Trigonal Sc2LiCuO4 from first principles

Sc2LiCuO4 was modelled from ScCuO2 (R-3m) by making a 1 + 1 superlattice of Cu and Li (0001) planes.

How was it computed?
We optimised the atoms and lattice with plane-wave HSE06 in VASP, keeping the symmetry. We then ran revTPSS (VASP) on the result. For comparison we relaxed it with r2SCAN (VASP) and the machine-learned potential SevenNet-0.

Computing times, on virtual CPUs of a shared Intel Xeon server
Method | k-points | One run
HSE06 (VASP) | 4×4×4 | 6.2 min on 16 CPUs
r2SCAN (VASP) | 9×9×9 | 2.4 min on 8 CPUs
revTPSS (VASP) | 9×9×9 | 20 min on 1 CPU
TASK (VASP) | 9×9×9 | 9.1 min on 1 CPU
HSE03 (VASP) | 5×5×5 | 15 min on 16 CPUs
SevenNet-0 | n/a | under 1 s on 1 CPU
One run is the wall time to compute the 8-atom cell from scratch, at fixed geometry with those k-points, plus any analysis of its bands, orbitals and charges, which differs between methods. Semilocal runs correct the energies, forces and stresses of HSE06 (VASP) and HSE03 (VASP) for a coarse k-mesh, and a single run's time leaves them out.

A machine-learned potential finds that this structure, once disturbed, distorts and gains at least 50 meV per atom. The HSE06 k-mesh is coarse, which can put its gap about 0.1 eV off.

Where are the atoms?
data_Sc2LiCuO4
_symmetry_space_group_name_H-M 'R-3m'
_symmetry_Int_Tables_number 166
_cell_length_a 3.213
_cell_length_b 3.213
_cell_length_c 34.043
_cell_angle_alpha 90
_cell_angle_beta 90
_cell_angle_gamma 120
loop_
_atom_site_label
_atom_site_fract_x
_atom_site_fract_y
_atom_site_fract_z
O1 0 0 0.0518
O2 0 0 0.446
Sc1 0 0 0.2505
Li1 0 0 0
Cu1 0 0 0.5

Sc has 6 O at 2.12 to 2.14 Å.

What is known of its stability?
At 0 K, SevenNet-0 finds it unstable against strain.

What does the calculation predict?
Method | Band gap (eV) | Formation energy (eV/atom) | Volume per atom (Å³)
HSE06 | 3.63 | −2.797 | 12.68
r2SCAN | 2.61 | −2.865 | 12.70
SevenNet-0 | n/a | −2.630 | 12.95
revTPSS | 2.34 | n/a | n/a

In HSE06 the gap is indirect.